Monoclinic WPtS2Te2 from first principles

WPtS2Te2 was modelled from SnPtS2Te2 (Cm; itself made from SnS2 by substitution) by replacing Sn by W.

How was it computed?
We optimised the atoms and lattice with plane-wave PBEsol in VASP, keeping the symmetry. For comparison we relaxed it with the machine-learned potential PET-MAD-S 1.6.

Computing times, on virtual CPUs of a shared server
Method | k-points | One run
PBEsol (VASP) | 5×5×5 | 4 min on 2 CPUs
r2SCAN (VASP) | 5×5×5 | 7.4 min on 2 CPUs
PET-MAD-S 1.6 | n/a | under 1 s on 1 CPU
One run is the wall time to compute the 12-atom cell from scratch, at fixed geometry with those k-points, plus any analysis of its bands, orbitals and charges, which differs between methods.

The density of states is a broadened average over interpolated bands, and can be 20% or more from the value at the Fermi level itself. The formation energy's elemental references include the S8 molecule.

Where are the atoms?
The crystal is monoclinic (Cm). Its primitive cell in POSCAR format:
WPtS2Te2
1.0
-5.9842 -3.718 -0.0698
-5.9842 3.718 -0.0698
3.9292 0 -5.7325
S W Te Pt
4 2 4 2
Direct
0.3622 0.3622 0.6249
0.3827 0.8862 0.616
0.8862 0.3827 0.616
0.9009 0.9009 0.6651
0.5845 0.5845 0.7529
0.6741 0.6741 0.4553
0.3764 0.3764 0.13
0.8653 0.8653 0.1233
0.8442 0.3693 0.0959
0.3693 0.8442 0.0959
0.6293 0.1249 0.4124
0.1249 0.6293 0.4124

What is known of its stability?
At 0 K, PET-MAD-S 1.6 finds no imaginary vibration at the zone centre.

What does the calculation predict?
Property | PBEsol | PET-MAD-S 1.6
Formation energy (eV/atom) | −0.318 | −0.401
Volume per atom (Å³) | 21.43 | 23.16
Bulk modulus (GPa) | n/a | 51
Density of states within 0.4 eV of E_F (states/eV per atom) | 0.35 | n/a

It has no band gap in PBEsol, and the states at the Fermi level are mainly Pt d, Te p and W d.